Relaxed structures: Y3GaO6

Biaxial strain was applied to Y3GaO6 in the (001) plane. Positive strain is tensile. The atoms and the rest of the lattice relaxed, so that the only stress is the imposed one.

Y3GaO6 (Cmc21), -1% biaxial strain in the (001) plane, relaxed in HSE06 (VASP):
{"group": "Cmc2_1", "cell": {"a": 8.742, "b": 10.974, "c": 5.423}, "sites": [["Ga", "4a", 0, 0.307, 0.4227], ["O", "4a", 0, 0.2843, 0.7574], ["O", "4a", 0, 0.4619, 0.2818], ["O", "8b", 0.1581, 0.2364, 0.2428], ["O", "8b", 0.1605, 0.0165, 0.7257], ["Y", "4a", 0, 0.1024, 0.9998], ["Y", "8b", 0.1934, 0.3948, 0.9536]]}

Y3GaO6 (Cmc21), -1% biaxial strain in the (001) plane, relaxed in PBEsol (VASP):
{"group": "Cmc2_1", "cell": {"a": 8.704, "b": 10.917, "c": 5.412}, "sites": [["Ga", "4a", 0, 0.3075, 0.5763], ["O", "4a", 0, 0.2832, 0.2407], ["O", "4a", 0, 0.4636, 0.7206], ["O", "8b", 0.1593, 0.2368, 0.7583], ["O", "8b", 0.1602, 0.0164, 0.2737], ["Y", "4a", 0, 0.1025, 0.999], ["Y", "8b", 0.193, 0.3951, 0.0468]]}

Y3GaO6 (Cmc21), -1% biaxial strain in the (001) plane, relaxed in r2SCAN (VASP):
{"group": "Cmc2_1", "cell": {"a": 8.761, "b": 10.989, "c": 5.44}, "sites": [["Ga", "4a", 0, 0.3074, 0.5769], ["O", "4a", 0, 0.2837, 0.2423], ["O", "4a", 0, 0.4625, 0.719], ["O", "8b", 0.1584, 0.2368, 0.7572], ["O", "8b", 0.1604, 0.0166, 0.2742], ["Y", "4a", 0, 0.1026, 0.0002], ["Y", "8b", 0.1932, 0.3948, 0.0466]]}

Y3GaO6 (Cmc21), +1% biaxial strain in the (001) plane, relaxed in HSE06 (VASP):
{"group": "Cmc2_1", "cell": {"a": 8.919, "b": 11.195, "c": 5.361}, "sites": [["Ga", "4a", 0, 0.3061, 0.4201], ["O", "4a", 0, 0.2869, 0.7601], ["O", "4a", 0, 0.4573, 0.2722], ["O", "8b", 0.1568, 0.2347, 0.2441], ["O", "8b", 0.1604, 0.0169, 0.7273], ["Y", "4a", 0, 0.1017, 0.0013], ["Y", "8b", 0.1939, 0.3941, 0.9547]]}

Y3GaO6 (Cmc21), +1% biaxial strain in the (001) plane, relaxed in PBEsol (VASP):
{"group": "Cmc2_1", "cell": {"a": 8.879, "b": 11.138, "c": 5.348}, "sites": [["Ga", "4a", 0, 0.3068, 0.4214], ["O", "4a", 0, 0.2856, 0.7625], ["O", "4a", 0, 0.4598, 0.2725], ["O", "8b", 0.158, 0.2354, 0.2428], ["O", "8b", 0.1602, 0.0166, 0.7272], ["Y", "4a", 0, 0.1019, 0.0018], ["Y", "8b", 0.1935, 0.3945, 0.9538]]}

Y3GaO6 (Cmc21), +1% biaxial strain in the (001) plane, relaxed in r2SCAN (VASP):
{"group": "Cmc2_1", "cell": {"a": 8.938, "b": 11.211, "c": 5.377}, "sites": [["Ga", "4a", 0, 0.3064, 0.5792], ["O", "4a", 0, 0.286, 0.2391], ["O", "4a", 0, 0.4583, 0.7263], ["O", "8b", 0.1571, 0.2351, 0.756], ["O", "8b", 0.1604, 0.017, 0.2732], ["Y", "4a", 0, 0.1019, 0.9993], ["Y", "8b", 0.1936, 0.3943, 0.0459]]}

Y3GaO6 (Cmc21), +2% biaxial strain in the (001) plane, relaxed in HSE06 (VASP):
{"group": "Cmc2_1", "cell": {"a": 9.007, "b": 11.306, "c": 5.333}, "sites": [["Ga", "4a", 0, 0.3056, 0.5813], ["O", "4a", 0, 0.2883, 0.2389], ["O", "4a", 0, 0.4545, 0.7338], ["O", "8b", 0.1561, 0.2337, 0.7553], ["O", "8b", 0.1604, 0.0173, 0.2716], ["Y", "4a", 0, 0.1011, 0.9976], ["Y", "8b", 0.1943, 0.3936, 0.0445]]}

Y3GaO6 (Cmc21), +2% biaxial strain in the (001) plane, relaxed in PBEsol (VASP):
{"group": "Cmc2_1", "cell": {"a": 8.967, "b": 11.248, "c": 5.317}, "sites": [["Ga", "4a", 0, 0.3063, 0.5799], ["O", "4a", 0, 0.2868, 0.2361], ["O", "4a", 0, 0.4574, 0.7321], ["O", "8b", 0.1573, 0.2344, 0.7566], ["O", "8b", 0.1602, 0.0168, 0.272], ["Y", "4a", 0, 0.1015, 0.9975], ["Y", "8b", 0.1938, 0.3941, 0.0457]]}

Y3GaO6 (Cmc21), +2% biaxial strain in the (001) plane, relaxed in r2SCAN (VASP):
{"group": "Cmc2_1", "cell": {"a": 9.027, "b": 11.322, "c": 5.347}, "sites": [["Ga", "4a", 0, 0.3058, 0.4195], ["O", "4a", 0, 0.2872, 0.7621], ["O", "4a", 0, 0.4559, 0.2689], ["O", "8b", 0.1564, 0.2342, 0.2445], ["O", "8b", 0.1604, 0.0173, 0.7277], ["Y", "4a", 0, 0.1015, 0.0015], ["Y", "8b", 0.194, 0.3938, 0.9547]]}

Y3GaO6 (Cmc21), +2% biaxial strain in the (001) plane, other dimensions held, relaxed in HSE06 (VASP):
{"group": "Cmc2_1", "cell": {"a": 9.007, "b": 11.306, "c": 5.392}, "sites": [["Ga", "4a", 0, 0.3057, 0.581], ["O", "4a", 0, 0.2887, 0.2407], ["O", "4a", 0, 0.4547, 0.7327], ["O", "8b", 0.1558, 0.2337, 0.755], ["O", "8b", 0.1604, 0.017, 0.2719], ["Y", "4a", 0, 0.1009, 0.9975], ["Y", "8b", 0.1945, 0.3936, 0.0443]]}

Y3GaO6 (Cmc21), +2% biaxial strain in the (001) plane, other dimensions held, relaxed in PBEsol (VASP):
{"group": "Cmc2_1", "cell": {"a": 8.967, "b": 11.248, "c": 5.38}, "sites": [["Ga", "4a", 0, 0.3064, 0.5796], ["O", "4a", 0, 0.2872, 0.238], ["O", "4a", 0, 0.4576, 0.7305], ["O", "8b", 0.157, 0.2345, 0.7564], ["O", "8b", 0.1602, 0.0165, 0.2724], ["Y", "4a", 0, 0.1012, 0.9975], ["Y", "8b", 0.1941, 0.3941, 0.0455]]}

Y3GaO6 (Cmc21), +2% biaxial strain in the (001) plane, other dimensions held, relaxed in r2SCAN (VASP):
{"group": "Cmc2_1", "cell": {"a": 9.027, "b": 11.322, "c": 5.408}, "sites": [["Ga", "4a", 0, 0.3059, 0.4198], ["O", "4a", 0, 0.2875, 0.7603], ["O", "4a", 0, 0.456, 0.2705], ["O", "8b", 0.1561, 0.2342, 0.2448], ["O", "8b", 0.1604, 0.017, 0.7273], ["Y", "4a", 0, 0.1013, 0.0014], ["Y", "8b", 0.1942, 0.3939, 0.9549]]}
